Computed properties of La2Ru5Si4 (Fmmm)

The starting structure is a calculated one from the Alexandria database (agm003365361).

How was it computed?
We optimised the atoms and lattice with plane-wave r2SCAN in our DFT code, keeping the symmetry. For comparison we relaxed it with PBEsol (our DFT code), the machine-learned potential PET-OMat-S and the hybrid HSE06 (our DFT code).

Computing times, on virtual CPUs of a shared Intel Xeon server
Method | k-points | One run
r2SCAN (our DFT code) | 7×7×7 | 62 s on 2 CPUs
r2SCAN (VASP) | 7×7×7 | not given
PBEsol (our DFT code) | 7×7×7 | 2 min on 1 CPU
rSCAN (Quantum ESPRESSO) | 7×7×7 | not given
OFR2 (VASP) | 7×7×7 | not given
HSE06 (our DFT code) | 7×7×7 | 2.1 min on 12 CPUs
HSE12s (our DFT code) | 7×7×7 | 84 s on 12 CPUs
PET-OMat-S | n/a | under 1 s on 1 CPU
One run is the wall time to compute the 11-atom cell from scratch, at fixed geometry with those k-points, plus any analysis of its bands, orbitals and charges, which differs between methods.

HSE06 tends to make a metal's bands too wide and its moments too large, so a GGA is often nearer to measurement. The density of states is a broadened average over interpolated bands, and can be 20% or more from the value at the Fermi level itself.

What does the calculation predict?
Method | Formation energy (eV/atom) | Bulk modulus (GPa) | Density of states within 0.4 eV of E_F (states/eV per atom) | Shear modulus (GPa)
r2SCAN | −0.825 | n/a | 0.31 | n/a
PBEsol | −0.757 | 159 | 0.38 | 82
PET-OMat-S | −0.740 | 144 | n/a | 72
HSE06 | −0.959 | 163 | 0.18 | 92

What is known of its stability?
At 0 K, PBEsol finds no imaginary vibration at the zone centre.

Where are the atoms?
The crystal is orthorhombic (Fmmm). Its primitive cell in fractional coordinates:
a, b, c = 8.17, 6.997, 5.942 Å; α, β, γ = 77.83°, 56.85°, 45.32°
Si 0.2873 0.9742 0.0258
Si 0.7127 0.0258 0.9742
Si 0.9742 0.2873 0.7127
Si 0.0258 0.7127 0.2873
Ru 0 0 0
Ru 0 0 0.5
Ru 0.5 0.5 0
Ru 0.25 0.25 0.25
Ru 0.75 0.75 0.75
La 0.3693 0.3693 0.6307
La 0.6307 0.6307 0.3693